Relaxed structures: Zr3N4

In Zr3N4, one Zr atom in 12 was replaced by Ca or Mn. All runs used one cell of 28 atoms, in which the atoms and the lattice relaxed.

Zr3N4 (I-43d), relaxed in GAM (VASP):
{"group": "I-43d", "cell": {"a": 6.872}, "sites": [["N", "16c", 0.0566, 0.0566, 0.0566], ["Zr", "12a", 0, 0.25, 0.375]]}

Ca substituting for Zr in Zr3N4 (I-43d), 1 in 12, relaxed in r2SCAN (our DFT code):
{"group": "P-4", "cell": {"a": 6.793, "c": 6.787}, "sites": [["Ca", "1d", 0.5, 0.5, 0.5], ["N", "4h", 0.0649, 0.3152, 0.9392], ["N", "4h", 0.0675, 0.182, 0.3071], ["N", "4h", 0.1675, 0.5732, 0.5574], ["N", "4h", 0.3106, 0.5677, 0.1818], ["Zr", "1a", 0, 0, 0], ["Zr", "2g", 0, 0.5, 0.2487], ["Zr", "4h", 0.1263, 0.2517, 0.6233], ["Zr", "4h", 0.251, 0.6253, 0.8709]]}

Ca substituting for Zr in Zr3N4 (I-43d), 1 in 12, relaxed in PBEsol (our DFT code):
{"group": "P-4", "cell": {"a": 6.727, "c": 6.733}, "sites": [["Ca", "1d", 0.5, 0.5, 0.5], ["N", "4h", 0.0686, 0.3188, 0.9425], ["N", "4h", 0.0713, 0.1784, 0.304], ["N", "4h", 0.1653, 0.5753, 0.5541], ["N", "4h", 0.3139, 0.5714, 0.1846], ["Zr", "1a", 0, 0, 0], ["Zr", "2g", 0, 0.5, 0.2486], ["Zr", "4h", 0.1269, 0.2508, 0.6237], ["Zr", "4h", 0.2509, 0.6248, 0.8707]]}

Ca substituting for Zr in Zr3N4 (I-43d), 1 in 12, relaxed in GAM (VASP):
{"group": "P-4", "cell": {"a": 6.878, "c": 6.838}, "sites": [["Ca", "1d", 0.5, 0.5, 0.5], ["N", "4h", 0.061, 0.3101, 0.9359], ["N", "4h", 0.0632, 0.1851, 0.3109], ["N", "4h", 0.1705, 0.5702, 0.5622], ["N", "4h", 0.3053, 0.5618, 0.1787], ["Zr", "1a", 0, 0, 0], ["Zr", "2g", 0, 0.5, 0.2515], ["Zr", "4h", 0.124, 0.2526, 0.6238], ["Zr", "4h", 0.2504, 0.6277, 0.8725]]}

Mn substituting for Zr in Zr3N4 (I-43d), 1 in 12, spin-polarized, relaxed in r2SCAN (our DFT code):
{"group": "P-4", "cell": {"a": 6.746, "c": 6.811}, "sites": [["Mn", "1d", 0.5, 0.5, 0.5], ["N", "4h", 0.0613, 0.314, 0.9311], ["N", "4h", 0.0691, 0.1885, 0.3099], ["N", "4h", 0.1988, 0.5556, 0.5465], ["N", "4h", 0.3093, 0.5688, 0.1747], ["Zr", "1a", 0, 0, 0], ["Zr", "2g", 0, 0.5, 0.2378], ["Zr", "4h", 0.1419, 0.2492, 0.6201], ["Zr", "4h", 0.2537, 0.6212, 0.865]]}

Mn substituting for Zr in Zr3N4 (I-43d), 1 in 12, spin-polarized, relaxed in PBEsol (our DFT code):
{"group": "P-4", "cell": {"a": 6.671, "c": 6.729}, "sites": [["Mn", "1d", 0.5, 0.5, 0.5], ["N", "4h", 0.0662, 0.3189, 0.9375], ["N", "4h", 0.0736, 0.183, 0.3063], ["N", "4h", 0.1953, 0.5581, 0.5425], ["N", "4h", 0.3154, 0.573, 0.1824], ["Zr", "1a", 0, 0, 0], ["Zr", "2g", 0, 0.5, 0.2397], ["Zr", "4h", 0.1392, 0.2494, 0.6212], ["Zr", "4h", 0.2537, 0.6212, 0.8652]]}

Mn substituting for Zr in Zr3N4 (I-43d), 1 in 12, spin-polarized, relaxed in GAM (VASP):
{"group": "P-4", "cell": {"a": 6.842, "c": 6.876}, "sites": [["Mn", "1d", 0.5, 0.5, 0.5], ["N", "4h", 0.0554, 0.3076, 0.9245], ["N", "4h", 0.0634, 0.1946, 0.3156], ["N", "4h", 0.2004, 0.5524, 0.5527], ["N", "4h", 0.3035, 0.5622, 0.1702], ["Zr", "1a", 0, 0, 0], ["Zr", "2g", 0, 0.5, 0.2389], ["Zr", "4h", 0.1432, 0.249, 0.6201], ["Zr", "4h", 0.2531, 0.6223, 0.8664]]}
